Crystal record: BiSbOSe2 (Cmc21)

BiSbOSe2 was derived from Bi2OSe2 (Cmc21) by replacing 50% of the Bi by Sb in an ordered pattern.

Our DFT code relaxed the cell in r2SCAN, with our DFT code's soft PAW datasets, plane waves to 500 eV, Gaussian smearing of 0.02 eV. That geometry also served for the hybrid HSE06 (our DFT code). A copy was also relaxed with PBEsol (our DFT code).

Computing times, on virtual CPUs of a shared AMD EPYC server
Method | k-points | One run
r2SCAN (our DFT code) | 6×3×6 | 2 min on 1 CPU
PBEsol (our DFT code) | 6×3×6 | 59 s on 1 CPU
r2SCAN+D3(BJ)-ATM (our DFT code) | 6×3×6 | 69 s on 1 CPU
HSE06 (our DFT code) | 3×2×3 | 1.9 min on 1 CPU
r2SCAN0+SOC (our DFT code) | 3×2×3 | 7.9 min on 4 CPUs
One run is the wall time to compute the 10-atom cell from scratch, at fixed geometry with those k-points, plus any analysis of its bands, orbitals and charges, which differs between methods.

A machine-learned potential finds that this structure, once disturbed, distorts and gains at least 14 meV per atom. Spin-orbit coupling is left out of the properties listed below, though the crystal holds Bi and Sb.

The crystal is orthorhombic (Cmc21). Its primitive cell in POSCAR format:
BiSbOSe2
1.0
3.9081 0 0
0 0 7.518
1.954 -8.2471 0
O Se Bi Sb
2 4 2 2
Direct
0.1071 0.226 0.7858
0.8929 0.726 0.2142
0.2999 0.0064 0.4002
0.7001 0.5064 0.5998
0.4588 0.3738 0.0824
0.5412 0.8738 0.9176
0.0674 0.5166 0.8652
0.9326 0.0166 0.1348
0.341 0.6527 0.3181
0.659 0.1527 0.6819

At 0 K, r2SCAN finds it unstable, with imaginary vibration at the zone centre (down to 43i cm⁻¹).

Band gap (eV): r2SCAN gives 0.66, HSE06 gives 0.91, PBEsol gives 0.47
Formation energy (eV/atom): r2SCAN gives −0.579, PBEsol gives −0.571
Volume per atom (Å³): r2SCAN gives 24.23, PBEsol gives 23.02
Harmonic-mean electron mass (m_e): r2SCAN gives 0.373, PBEsol gives 0.279

In r2SCAN the gap is indirect; the valence edge is mainly Se p; the conduction edge is mainly Sb p. r2SCAN0 typically makes a semiconductor's gap 0.7 eV too wide. The hybrid r2SCAN0+SOC in our DFT code disagrees on the band gap, giving 1.50 eV. VdW-DF2 in the program VASP disagrees on the volume per atom, giving 26.81 Å³.